Computed properties of La2ScVO6 (P4/mmm)

La2ScVO6 was built from La2GaAlO6 (P4/mmm; itself made from LaAlO3 by substitution) by replacing Ga by Sc, then replacing Al by V.

PBEsol: plane-wave DFT (VASP), gave the structure
PET-OMat-S: machine-learned potential, relaxed for itself

Computing times, on virtual CPUs of a shared server
Method | k-points | One run
PBEsol (VASP) | 8×8×4 | 3.7 min on 4 CPUs
PET-OMat-S | n/a | under 1 s on 1 CPU
One run is the wall time to compute the 10-atom cell from scratch, at fixed geometry with those k-points, plus any analysis of its bands, orbitals and charges, which differs between methods.

A machine-learned potential finds that this structure, once disturbed, distorts and gains at least 149 meV per atom. The density of states is a broadened average over interpolated bands, and can be 20% or more from the value at the Fermi level itself. PBEsol often misses the gap of magnetic compounds like this one. Bulk La2ScVO6 was computed with parallel spins. At its relaxed geometry under PBEsol, one antiparallel start ends about 60 meV per magnetic atom higher, and no other order was tried.

The crystal is tetragonal (P4/mmm). Its primitive cell in fractional coordinates:
a, b, c = 3.945, 3.945, 7.9 Å; α, β, γ = 90°, 90°, 90°
O 0.5 0 0
O 0 0.5 0
O 0 0 0.2579
O 0.5 0 0.5
O 0 0.5 0.5
O 0 0 0.7421
V 0 0 0.5
Sc 0 0 0
La 0.5 0.5 0.2545
La 0.5 0.5 0.7455

Method | Formation energy (eV/atom) | Spin moment per atom (μB) | Volume per atom (Å³) | Density of states at E_F (states/eV per atom)
PBEsol | −3.214 | 0.19 | 12.29 | 0.29
PET-OMat-S | n/a | n/a | 12.97 | n/a

It has no band gap in PBEsol, and the states at the Fermi level are mainly V d.

At 0 K, PET-OMat-S finds it unstable, with imaginary vibration at the zone centre (down to 135i cm⁻¹).